Relaxed structures: Sr6PdNi

One point defect at a time was put into Sr6PdNi: Sr vacancy; Ni-on-Pd antisite. The perfect cell has 32 atoms. Its lattice was held, and the atoms relaxed.

Sr6PdNi (P-31c), relaxed in PBEsol:
{"group": "P-31c", "cell": {"a": 7.246, "c": 14.046}, "sites": [["Ni", "2b", 0, 0, 0], ["Pd", "2d", "1/3", "2/3", 0.75], ["Sr", "12i", 0.0065, 0.3296, 0.623]]}

A neutral Sr vacancy in Sr6PdNi (P-31c), 32-atom cell, spin-polarized, relaxed in PBEsol:
31
Lattice="7.2459 0 0 -3.6229 6.2751 0 0 0 28.0911" pbc="T T T"
Sr 2.337 0 1.741
Sr 2.395 4.236 1.734
Pd -0.034 4.204 3.452
Sr 4.881 0.031 5.143
Sr 1.118 2.157 5.282
Sr -2.396 4.306 5.283
Ni 7.205 0.057 6.957
Sr 2.334 0.099 8.684
Sr 5.984 2.062 8.699
Sr 2.454 4.262 8.707
Pd 3.593 2.126 10.502
Sr 4.867 0.074 12.297
Sr 1.193 2.04 12.294
Sr 4.748 4.238 12.288
Ni 7.232 0.011 14.035
Sr -1.149 2.063 15.782
Sr 2.402 4.254 15.774
Sr -1.271 6.228 15.776
Pd 0.007 4.18 17.57
Sr 1.152 2.056 19.368
Sr -2.389 4.245 19.369
Sr 1.278 6.211 19.381
Ni -3.599 6.257 21.108
Sr 6.066 2.007 22.84
Sr 2.384 0.002 22.855
Sr 2.525 4.183 22.85
Pd 3.67 2.051 24.64
Sr 1.233 1.926 26.373
Sr 1.299 6.225 26.374
Sr 4.811 4.088 26.532
Ni 3.653 6.177 28.083

A neutral Ni-on-Pd antisite in Sr6PdNi (P-31c), 32-atom cell, spin-polarized, relaxed in PBEsol:
{"group": "P312", "cell": {"a": 7.246, "c": 28.091}, "sites": [["Ni", "1c", "1/3", "2/3", 0], ["Ni", "2g", 0, 0, 0.1234], ["Ni", "2g", 0, 0, 0.3745], ["Pd", "1d", "1/3", "2/3", 0.5], ["Pd", "2i", "2/3", "1/3", 0.2489], ["Sr", "6l", 0.0068, 0.3296, 0.4362], ["Sr", "6l", 0.0127, 0.3349, 0.9381], ["Sr", "6l", 0.329, 0.0063, 0.1852], ["Sr", "6l", 0.3296, 0.0068, 0.6873]]}
